Relaxed structures: PdAg2GaF6

Films of PdAg2GaF6 with (110) faces were cut to different thicknesses. Each has the bulk's composition, and bare surfaces. Indices refer to the conventional cell of the ordered crystal (P-1). The in-plane lattice was held at the bulk's, and all atoms relaxed.

PdAg2GaF6 (P-1), relaxed in PBEsol:
{"group": "P-1", "cell": {"a": 5.161, "b": 5.296, "c": 5.385, "alpha": 111.76, "beta": 104.14, "gamma": 92.57}, "sites": [["Ag", "2i", 0.1809, 0.822, 0.5152], ["F", "2i", 0.2213, 0.374, 0.1264], ["F", "2i", 0.2488, 0.4497, 0.6663], ["F", "2i", 0.4197, 0.8666, 0.1758], ["Ga", "1e", 0.5, 0.5, 0], ["Pd", "1a", 0, 0, 0]]}

The (110) surface of PdAg2GaF6 (P-1), 6.5 Å film, relaxed in r2SCAN:
20
Lattice="7.464 -0.0702 0 -0.5458 5.4555 0 0 0 18.8521" pbc="T T F"
F 6.655 -0.021 6.58
F 7.025 2.683 7.075
F 1.789 1.29 7.178
Ag 4.919 3.732 7.629
Ag 1.768 3.931 7.779
Pd 3.693 1.05 7.919
Ga -0.08 1.13 7.859
F 5.57 0.977 8.719
F 0.011 5.096 8.817
F 3.05 2.781 9.395
F 0.349 2.101 9.457
F 2.842 5.241 10.035
F 5.293 3.835 10.133
Pd -0.294 3.832 10.934
Ga 3.479 3.752 10.993
Ag 1.631 0.951 11.073
Ag 5.943 1.08 11.223
F 1.61 3.592 11.674
F 3.838 2.129 11.777
F 4.207 4.833 12.272

The (110) surface of PdAg2GaF6 (P-1), 6.5 Å film, relaxed in PBEsol:
20
Lattice="7.5601 0.0018 0 -0.5011 5.3613 0 0 0 18.8521" pbc="T T F"
F 6.253 5.358 6.529
F 6.92 2.662 6.843
F 1.904 1.537 7.152
Ag 4.951 3.727 7.422
Ga -0.104 1.173 7.747
Pd 3.768 1.237 7.915
Ag 2.165 4.004 7.955
F 5.625 1.019 8.684
F 0.194 5.125 8.711
F 0.386 2.296 9.218
F 3.103 2.539 9.634
F 2.794 5.071 10.141
F 5.424 3.818 10.168
Ag 1.324 0.83 10.897
Pd -0.279 3.598 10.937
Ga 3.593 3.662 11.105
Ag 6.098 1.109 11.43
F 1.585 3.297 11.701
F 4.13 2.175 12.009
F 4.295 4.84 12.323

The (110) surface of PdAg2GaF6 (P-1), 9.7 Å film, relaxed in r2SCAN:
30
Lattice="7.464 -0.0702 0 -0.5458 5.4555 0 0 0 22.0857" pbc="T T F"
F 6.753 -0.018 6.548
F 6.946 2.751 7.097
F 1.741 1.471 7.15
Ag 4.767 3.821 7.502
Ag 1.748 3.999 7.565
Ga -0.086 1.198 7.815
Pd 3.707 1.184 7.833
F 5.632 0.947 8.687
F 0.055 5.287 8.887
F 0.46 2.345 9.438
F 2.885 4.215 9.594
F 3.358 1.648 10.13
F 5.39 3.486 10.295
Ag 1.63 0.346 11.002
Ga 3.51 3.243 11.043
Pd -0.222 3.278 11.043
Ag 5.935 0.685 11.084
F 1.63 3 11.791
F 3.662 4.838 11.955
F 4.134 2.272 12.492
F 6.56 4.141 12.648
F 6.965 1.199 13.199
F 1.934 0.083 13.399
Pd 3.313 5.302 14.253
Ga -0.358 5.358 14.271
Ag 5.272 2.487 14.521
Ag 2.253 2.665 14.583
F 5.278 5.015 14.936
F 0.074 3.735 14.989
F 0.813 1.049 15.538

The (110) surface of PdAg2GaF6 (P-1), 9.7 Å film, relaxed in PBEsol:
30
Lattice="7.5601 0.0018 0 -0.5011 5.3613 0 0 0 22.0857" pbc="T T F"
F 6.929 0.084 6.475
F 7.094 2.787 6.966
F 1.929 1.612 7.142
Ag 5.006 3.796 7.251
Ag 2.274 3.968 7.689
Ga 0.002 1.223 7.757
Pd 3.879 1.271 7.797
F 5.766 1.002 8.646
F 0.269 5.251 8.784
F 0.472 2.436 9.366
F 2.9 4.46 9.841
F 3.193 1.812 9.924
F 5.519 3.487 10.286
Ag 1.521 0.434 10.984
Pd -0.194 3.223 11.043
Ga 3.586 3.223 11.043
Ag 6.153 0.652 11.102
F 1.654 2.96 11.8
F 4.272 1.987 12.245
F 3.979 4.635 12.161
F 6.7 4.011 12.72
F 6.903 1.196 13.302
F 1.907 0.083 13.439
Ga -0.39 5.222 14.329
Pd 3.294 5.176 14.288
Ag 4.898 2.479 14.397
Ag 2.166 2.651 14.834
F 5.243 4.835 14.944
F 0.078 3.66 15.119
F 0.744 1.002 15.611

The (110) surface of PdAg2GaF6 (P-1), 12.9 Å film, relaxed in r2SCAN:
40
Lattice="7.464 -0.0702 0 -0.5458 5.4555 0 0 0 25.3193" pbc="T T F"
F 6.692 0.305 6.367
F 6.942 3.055 6.922
F 1.715 1.75 7.001
Ag 4.778 4.045 7.136
Ga -0.107 1.503 7.636
Pd 3.641 1.532 7.689
Ag 1.968 4.269 7.713
F 5.561 1.333 8.465
F 0.485 0.072 8.701
F 0.469 2.61 9.27
F 2.939 4.179 9.919
F 3.473 1.489 10.326
Ag 5.736 0.488 10.611
F 5.405 3.391 10.57
Ag 1.52 0.245 10.816
Pd -0.124 3.072 11.135
Ga 3.585 3.078 11.247
F 1.755 2.779 11.904
F 3.804 4.711 12.275
F 7.046 0.446 12.542
F 4.14 2.189 12.778
F 6.836 3.379 13.045
F 1.421 5.382 13.416
Ga -0.408 5.082 14.072
Pd 3.301 5.089 14.184
Ag 2.203 2.46 14.503
Ag 5.451 2.147 14.708
F 5.236 4.699 14.749
F 0.25 1.215 14.993
F 0.238 3.981 15.4
F 3.253 0.095 16.049
F 3.238 2.633 16.618
F 5.625 1.302 16.854
Pd 0.082 1.173 17.631
Ag 1.209 3.892 17.606
Ga 3.83 1.202 17.684
Ag 5.862 4.045 18.184
F 2.008 0.954 18.318
F 3.698 5.035 18.397
F 4.494 2.33 18.952

The (110) surface of PdAg2GaF6 (P-1), 12.9 Å film, relaxed in PBEsol:
40
Lattice="7.5601 0.0018 0 -0.5011 5.3613 0 0 0 25.3193" pbc="T T F"
F 7.15 0.558 6.308
F 7.213 3.24 6.824
Ag 5.178 4.254 6.991
F 2.074 2.231 7.089
Ga 0.189 1.693 7.607
Ag 2.556 4.604 7.623
Pd 3.986 1.841 7.699
F 5.871 1.424 8.414
F 0.997 0.275 8.537
F 0.506 2.746 9.274
F 2.98 4.192 9.932
F 3.601 1.512 10.296
Ag 5.906 0.605 10.588
F 5.527 3.449 10.588
Ag 1.486 0.308 10.805
Pd -0.095 3.052 11.146
Ga 3.657 3.097 11.238
F 1.791 2.746 11.882
F 3.897 4.745 12.264
F 7.164 0.478 12.531
F 4.193 2.22 12.788
F 6.958 3.314 13.056
F 1.504 5.311 13.437
Ga -0.362 4.96 14.081
Pd 3.39 5.005 14.173
Ag 2.31 2.388 14.514
Ag 5.45 2.093 14.732
F 5.328 4.61 14.731
F 0.196 1.184 15.023
F 0.315 3.865 15.388
F 2.789 5.312 16.045
F 2.799 2.421 16.782
F 5.485 1.274 16.905
Pd 7.37 0.857 17.62
Ga 3.607 1.003 17.712
Ag 0.74 3.454 17.696
F 1.723 0.465 18.23
Ag 5.677 3.805 18.329
F 3.643 4.819 18.495
F 4.207 2.14 19.011
